Computed properties of LaYInCd (F-43m)

This crystal was built from LaYAgZn (F-43m) by replacing Ag by In, then replacing Zn by Cd.

Our DFT code relaxed the cell in r2SCAN, with our DFT code's soft PAW datasets, plane waves to 500 eV, Gaussian smearing of 0.1 eV. A copy was also relaxed with the hybrid HSE06 (our DFT code), PBEsol (our DFT code) and the machine-learned potential MACE-MPA-0.

Computing times, on virtual CPUs of a shared AMD EPYC server
Method | k-points | One run
r2SCAN (our DFT code) | 8×8×8 | 20 s on 1 CPU
r2SCAN (GPAW) | 8×8×8 | not given
PBEsol (our DFT code) | 8×8×8 | 20 s on 1 CPU
MS2 (GPAW) | 8×8×8 | not given
SCAN+rVV10 (VASP) | 8×8×8 | not given
HSE06 (our DFT code) | 7×7×7 | 43 s on 4 CPUs
MACE-MPA-0 | n/a | under 1 s on 1 CPU
One run is the wall time to compute the 4-atom cell from scratch, at fixed geometry with those k-points, plus any analysis of its bands, orbitals and charges, which differs between methods.

HSE06 tends to make a metal's bands too wide and its moments too large, so a GGA is often nearer to measurement. The density of states is a broadened average over interpolated bands, and can be 20% or more from the value at the Fermi level itself.

data_LaYInCd
_symmetry_space_group_name_H-M 'F-43m'
_symmetry_Int_Tables_number 216
_cell_length_a 7.705
_cell_length_b 7.705
_cell_length_c 7.705
_cell_angle_alpha 90
_cell_angle_beta 90
_cell_angle_gamma 90
loop_
_atom_site_label
_atom_site_fract_x
_atom_site_fract_y
_atom_site_fract_z
Cd1 0.25 0.25 0.75
Y1 0 0 0.5
In1 0.25 0.25 0.25
La1 0 0 0

At 0 K, r2SCAN finds no imaginary vibration at the zone centre.

Formation energy (eV/atom): r2SCAN gives −0.524, HSE06 gives −0.526, PBEsol gives −0.447, MACE-MPA-0 gives −0.442
Volume per atom (Å³): r2SCAN gives 28.59, HSE06 gives 28.72, PBEsol gives 27.41, MACE-MPA-0 gives 28.64
Bulk modulus (GPa): HSE06 gives 54, PBEsol gives 58, MACE-MPA-0 gives 51
Density of states at E_F (states/eV per atom): r2SCAN gives 0.80, HSE06 gives 0.62, PBEsol gives 0.95
Shear modulus (GPa): HSE06 gives 30, PBEsol gives 27, MACE-MPA-0 gives 22
Debye temperature from elasticity (K): HSE06 gives 231, PBEsol gives 216, MACE-MPA-0 gives 197

It has no band gap in r2SCAN, and the states at the Fermi level are mainly Y d and La d. It has none in HSE06 either.